Relaxed structures: SiGe

Films of SiGe with (110) faces were cut to different thicknesses. Hydrogen caps every broken bond. The in-plane lattice was held at the bulk's, and all atoms relaxed.

The (110) surface of SiGe (F-43m), 13.7 Å film, hydrogen-capped, relaxed in PBEsol:
18
Lattice="5.5399 0 0 0 3.9173 0 0 0 27.2999" pbc="T T F"
H 0.494 0 6.544
H 3.626 1.959 6.574
Ge 1.397 0 7.805
Si 2.753 1.959 7.803
Si 5.536 0 9.739
Ge 4.153 1.959 9.739
Ge 1.383 0 11.693
Si 2.768 1.959 11.693
Si 5.537 0 13.65
Ge 4.153 1.959 13.65
Ge 1.383 0 15.606
Si 2.768 1.959 15.607
Si 5.536 0 17.561
Ge 4.153 1.959 17.561
Ge 1.397 0 19.494
Si 2.753 1.959 19.497
H 3.626 1.959 20.726
H 0.494 0 20.756

The (110) surface of SiGe (F-43m), 17.6 Å film, hydrogen-capped, relaxed in PBEsol:
22
Lattice="5.5399 0 0 0 3.9173 0 0 0 31.2173" pbc="T T F"
H 0.495 0 6.544
H 3.627 1.959 6.574
Ge 1.397 0 7.806
Si 2.754 1.959 7.803
Si 5.536 0 9.739
Ge 4.153 1.959 9.739
Ge 1.383 0 11.694
Si 2.768 1.959 11.693
Si 5.538 0 13.651
Ge 4.153 1.959 13.651
Ge 1.383 0 15.609
Si 2.768 1.959 15.609
Si 5.538 0 17.566
Ge 4.153 1.959 17.567
Ge 1.383 0 19.524
Si 2.768 1.959 19.524
Si 5.536 0 21.478
Ge 4.153 1.959 21.478
Ge 1.397 0 23.412
Si 2.754 1.959 23.415
H 3.627 1.959 24.643
H 0.495 0 24.673
